Relaxed structures: TaZn2Al5

The amount of Ni in TaZn2Al5 was varied, by putting it in place of one Zn atom in cells of 32 and 16 atoms. In each cell the atoms and the lattice relaxed.

TaZn2Al5 (C2/m), relaxed in PBEsol:
{"group": "C2/m", "cell": {"a": 5.5, "b": 5.439, "c": 8.612, "beta": 103.04}, "sites": [["Al", "2b", 0, 0.5, 0], ["Al", "8j", 0.1559, 0.2512, 0.7505], ["Ta", "2a", 0, 0, 0], ["Zn", "4i", 0.2253, 0.5, 0.4819]]}

TaZn2Al5 (C2/m), relaxed in r2SCAN+SOC:
{"group": "C2/m", "cell": {"a": 5.542, "b": 5.431, "c": 8.602, "beta": 102.68}, "sites": [["Al", "2b", 0, 0.5, 0], ["Al", "8j", 0.1599, 0.2514, 0.7513], ["Ta", "2a", 0, 0, 0], ["Zn", "4i", 0.2198, 0.5, 0.4796]]}

TaZn2Al5 (C2/m), relaxed in HSE06:
{"group": "C2/m", "cell": {"a": 5.532, "b": 5.458, "c": 8.73, "beta": 102.37}, "sites": [["Al", "2b", 0, 0.5, 0], ["Al", "8j", 0.1624, 0.2513, 0.7545], ["Ta", "2a", 0, 0, 0], ["Zn", "4i", 0.2234, 0.5, 0.4797]]}

Ni substituting for Zn in TaZn2Al5 (C2/m), 12.5% Ni, relaxed in r2SCAN:
32
Lattice="5.5733 5.3828 0.0057 -5.5733 5.3828 -0.0057 3.7235 0 8.3463" pbc="T T T"
Ta -0.053 5.383 0.013
Al 2.739 5.383 0.01
Al 1.348 1.317 2.084
Al -1.416 4.018 2.058
Al 1.361 4.037 2.074
Al 4.16 4.038 2.055
Al -1.416 6.748 2.058
Al 1.361 6.729 2.074
Al 4.16 6.727 2.055
Al 1.348 9.449 2.084
Zn -2.598 5.383 3.887
Zn 0.468 2.639 4.079
Zn 0.468 8.126 4.079
Zn 3.608 5.383 4.217
Zn 3.5 2.672 4.35
Zn 3.5 8.094 4.35
Zn 0.935 5.383 4.367
Ni 6.262 5.383 4.586
Al 2.194 1.324 6.178
Al -0.518 4.032 6.205
Al 5.064 4.053 6.246
Al -0.518 6.733 6.205
Al 5.064 6.712 6.246
Al 2.194 9.442 6.178
Al 2.287 4.029 6.267
Al 2.287 6.737 6.267
Al 3.674 2.682 8.335
Ta 6.458 2.689 8.339
Al 0.881 5.383 8.338
Ta 9.239 5.383 8.284
Al 3.674 8.083 8.335
Ta 6.458 8.076 8.339

Ni substituting for Zn in TaZn2Al5 (C2/m), 12.5% Ni, relaxed in PBEsol:
32
Lattice="5.5073 5.4001 -0.0646 -5.5073 5.4001 0.0646 3.5742 0 8.2625" pbc="T T T"
Al -2.782 5.4 0.034
Ta -0.019 5.4 0.025
Al 2.733 5.4 -0.026
Al 4.175 4.05 2.012
Al 4.175 6.75 2.012
Al 1.39 1.319 2.085
Al -1.341 4.038 2.101
Al 1.42 4.044 2.093
Al -1.341 6.762 2.101
Al 1.42 6.756 2.093
Al 1.39 9.481 2.085
Zn 0.343 2.626 4.024
Zn -2.539 5.4 3.963
Zn 0.343 8.174 4.024
Zn 3.353 5.4 4.08
Zn 3.288 2.7 4.251
Zn 0.698 5.4 4.32
Zn 3.288 8.101 4.251
Ni 6.098 5.4 4.438
Al 2.066 1.33 6.122
Al 4.892 4.074 6.133
Al 4.892 6.726 6.133
Al 2.066 9.47 6.122
Al -0.635 4.037 6.174
Al 2.144 4.047 6.206
Al -0.635 6.763 6.174
Al 2.144 6.753 6.206
Ta 9.049 5.4 8.137
Ta 6.299 2.698 8.225
Ta 6.299 8.102 8.225
Al 3.55 2.696 8.255
Al 3.55 8.104 8.255

Ni substituting for Zn in TaZn2Al5 (C2/m), 12.5% Ni, relaxed in HSE06:
32
Lattice="5.558 5.397 0.0093 -5.558 5.397 -0.0093 3.7185 0 8.5031" pbc="T T T"
Ta -0.061 5.397 0.013
Al 2.729 5.397 0.019
Al 1.346 1.324 2.079
Al -1.418 4.028 2.071
Al 1.349 4.044 2.095
Al 4.138 4.05 2.062
Al 1.349 6.75 2.095
Al 4.138 6.744 2.062
Al -1.418 6.766 2.071
Al 1.346 9.47 2.079
Zn -2.594 5.397 3.942
Zn 0.477 2.601 4.147
Zn 0.477 8.193 4.147
Zn 3.679 5.397 4.287
Zn 3.451 2.685 4.416
Zn 0.921 5.397 4.435
Zn 3.451 8.109 4.416
Ni 6.28 5.397 4.804
Al 2.203 1.325 6.334
Al -0.511 4.039 6.332
Al -0.511 6.755 6.332
Al 2.203 9.469 6.334
Al 2.287 4.04 6.405
Al 5.059 4.066 6.403
Al 5.059 6.728 6.403
Al 2.287 6.754 6.405
Ta 9.225 5.397 8.442
Al 3.668 2.691 8.487
Ta 6.445 2.694 8.494
Al 0.885 5.397 8.48
Al 3.668 8.103 8.487
Ta 6.445 8.1 8.494

Ni substituting for Zn in TaZn2Al5 (C2/m), 25% Ni, relaxed in r2SCAN:
16
Lattice="0 5.3735 0 -5.5139 0 0.0942 0.7762 -2.6867 8.2148" pbc="T T T"
Al -0.036 2.687 0.021
Al -1.334 1.346 2.084
Al -1.334 4.027 2.084
Al -4.099 1.323 2.199
Al -4.099 4.05 2.199
Zn -2.415 0 4.008
Zn 0.354 2.687 4.009
Zn -2.215 2.687 4.289
Ni -4.872 0 4.522
Al -0.665 -1.319 6.095
Al -0.665 1.319 6.095
Al -3.482 -1.327 6.154
Al -3.482 1.327 6.154
Ta 0.762 -2.687 8.213
Ta -2.029 0 8.241
Al -1.999 2.687 8.223

Ni substituting for Zn in TaZn2Al5 (C2/m), 25% Ni, relaxed in PBEsol:
16
Lattice="0 5.3771 0 -5.4955 0 0.1107 0.7485 -2.6885 8.186" pbc="T T T"
Al -0.035 2.689 0.021
Al -1.317 1.345 2.091
Al -1.317 4.032 2.091
Al -4.074 1.324 2.213
Al -4.074 4.053 2.213
Zn -2.407 0 4.012
Zn 0.334 2.689 3.992
Zn -2.245 2.689 4.273
Ni -4.889 0 4.504
Al -3.499 -1.329 6.141
Al -0.695 -1.32 6.072
Al -3.499 1.329 6.141
Al -0.695 1.32 6.072
Ta 0.739 -2.689 8.185
Ta -2.046 0 8.222
Al -2.012 2.689 8.205

Ni substituting for Zn in TaZn2Al5 (C2/m), 25% Ni, relaxed in r2SCAN+SOC:
16
Lattice="0 5.3715 0 -5.5161 0 0.0918 0.7801 -2.6858 8.2139" pbc="T T T"
Al -0.037 2.686 0.022
Al -1.336 1.346 2.083
Al -1.336 4.026 2.083
Al -4.101 1.322 2.197
Al -4.101 4.049 2.197
Zn -2.414 0 4.006
Zn 0.358 2.686 4.01
Zn -2.212 2.686 4.288
Ni -4.869 0 4.519
Al -0.662 -1.319 6.094
Al -0.662 1.319 6.094
Al -3.48 -1.327 6.152
Al -3.48 1.327 6.152
Ta -2.027 0 8.238
Al -1.997 2.686 8.221
Ta 0.765 2.686 8.212

Ni substituting for Zn in TaZn2Al5 (C2/m), 25% Ni, relaxed in HSE06:
16
Lattice="0 5.3586 0 -5.5676 0 0.0336 0.8764 -2.6793 8.3605" pbc="T T T"
Ta -0.031 0 0
Al -0.044 2.679 0.02
Al -1.397 1.346 2.051
Al -1.397 4.013 2.051
Al -4.181 1.318 2.15
Al -4.181 4.04 2.15
Zn -2.421 0 4.008
Zn -5.105 2.679 4.137
Zn -2.112 2.679 4.356
Ni -4.799 0 4.639
Al -3.415 -1.324 6.243
Al -0.56 -1.315 6.218
Al -3.415 1.324 6.243
Al -0.56 1.315 6.218
Ta -1.968 0 8.347
Al -1.941 2.679 8.32
